Tetragonal NdNi4B4 from first principles

The starting structure is that of YIr4B4 (P42/n), with Y replaced by Nd, and Ir replaced by Ni.

Method
VASP relaxed the atoms and the lattice in PBE, with PBE PAW potentials (B, Ni_pv, Nd_3), a 520 eV cutoff, Gaussian smearing of 0.1 eV and 4×4×7 k-points along the computed cell's own vectors. The spins are collinear and spin–orbit coupling is left out, so no moment has an orbital part. An atom's moment is the part within a sphere round it, so the atoms' moments needn't add up to the cell's.

Computing times, on virtual CPUs of a shared Intel Xeon server
Method | k-points | Work | Runs | Total CPU time
PBE (VASP) | 4×4×7 | 1 cell of 18 atoms, relaxed | 4 | 96 min
A total includes any relaxation, mostly from another method's geometry, and further runs for band edges, spin states, other properties or references, whose cells and meshes can differ.

The 4f electrons of Nd are frozen in the core, as in Nd³⁺, so no computed moment includes theirs. By Hund's rules the free ion has 3.27 μB, from spin and orbit together, and a crystal's field can lower that. The PBE formation energy is against the pure elements, each relaxed by the same method, and has no fitted corrections. In a test on known compounds, such values lay typically 0.05 eV per atom from measured enthalpies, and over 0.18 in one case of ten. It doesn't show whether the crystal is stable against other compounds.

Structure
The crystal is tetragonal, P42/n (No. 86, origin choice 1), with a = 7.222 Å, c = 3.734 Å. These and the sites are of the conventional cell, and the computed one has 18 atoms.

Element | Site | Position | Spin moment in PBE, without the 4f electrons of Nd (μB)
B | 8g | 0.3315, 0.2082, 0.0980 | 0.00
Ni | 8g | 0.6027, 0.1456, 0.0978 | 0.00
Nd | 2a | 0, 0, 0 | 0.00

Results
Property | Method and value
Net spin moment of the 18-atom cell, without the 4f electrons of Nd | PBE gives 0.00 μB
Formation energy | PBE gives −0.391 eV/atom
Volume | PBE gives 10.82 Å³ per atom

In PBE the state given has no atom with a moment of 0.1 μB or more, and no gap or one of under 0.1 eV. Its spins started with sizes of 1.5 μB on Ni. The crystal was first relaxed from a start with parallel spins, and two other patterns of signs were then tried at that geometry. Both ended with much the same moments as the first. An order that wasn't tried may lie lower. The relaxation kept the symmetry of the atoms and their starting spins. Any distortions of under 0.02 Å were then averaged out.